Relaxed structures: Fe3Co5Ni2

In Fe3Co5Ni2, one Fe atom in 9 (site 1 of 3) was replaced by Mn or Ru. All runs used one cell of 30 atoms, in which the atoms and the lattice relaxed.

Mn substituting for Fe (site 1 of 3) in Fe3Co5Ni2 (Cm), 1 in 9, spin-polarized, relaxed in PBEsol (doubtful):
30
Lattice="1.5052 0 -5.6677 0 -7.3608 0 -7.5817 -3.6804 0.0124" pbc="T T T"
Fe -4.31 -8.587 -5.549
Fe -4.314 -6.134 -5.549
Fe -4.31 -3.681 -5.549
Ni -2.051 -8.584 -4.617
Ni -2.049 -6.134 -4.624
Ni -2.051 -3.684 -4.617
Fe -6.15 -9.814 -4.445
Fe -6.153 -7.357 -4.42
Fe -6.153 -4.911 -4.42
Co -3.872 -7.36 -3.457
Co -3.872 -4.908 -3.457
Co -3.866 -2.454 -3.447
Ni -0.387 -7.362 -3.308
Ni -0.387 -4.906 -3.308
Ni -0.388 -2.454 -3.299
Co -5.702 -8.598 -2.339
Co -5.704 -6.134 -2.348
Co -5.702 -3.67 -2.339
Co -2.184 -8.586 -2.17
Co -2.193 -6.134 -2.167
Co -2.184 -3.682 -2.17
Co 0.056 -6.134 -1.26
Co 0.065 -3.683 -1.254
Co 0.065 -1.224 -1.254
Fe -4.014 -7.373 -1.048
Fe -4.014 -4.895 -1.048
Mn -4.035 -2.454 -1.042
Co -1.767 -7.361 -0.103
Co -1.767 -4.907 -0.103
Co -1.751 -2.454 -0.119

Ru substituting for Fe (site 1 of 3) in Fe3Co5Ni2 (Cm), 1 in 9, spin-polarized, relaxed in PBEsol:
30
Lattice="1.5024 0 -5.6899 0 -7.3847 0 -7.5963 -3.6924 0.0048" pbc="T T T"
Fe -4.353 -8.591 -5.564
Fe -4.336 -6.154 -5.566
Fe -4.353 -3.717 -5.564
Ni -2.053 -8.6 -4.623
Ni -2.053 -6.154 -4.636
Ni -2.053 -3.708 -4.623
Fe -6.173 -9.846 -4.454
Fe -6.171 -7.383 -4.448
Fe -6.171 -4.925 -4.448
Co -3.877 -7.383 -3.467
Co -3.877 -4.925 -3.467
Co -3.875 -2.462 -3.497
Ni -0.391 -7.384 -3.322
Ni -0.391 -4.924 -3.322
Ni -0.39 -2.462 -3.321
Co -5.727 -8.605 -2.378
Co -5.722 -6.154 -2.369
Co -5.727 -3.703 -2.378
Co -2.176 -8.606 -2.188
Co -2.189 -6.154 -2.178
Co -2.176 -3.702 -2.188
Co 0.066 -6.154 -1.271
Co 0.063 -3.693 -1.268
Co 0.063 -1.231 -1.268
Fe -4.022 -7.364 -1.047
Fe -4.022 -4.944 -1.047
Ru -4.046 -2.462 -1.048
Co -1.767 -7.384 -0.107
Co -1.767 -4.924 -0.107
Co -1.744 -2.462 -0.115
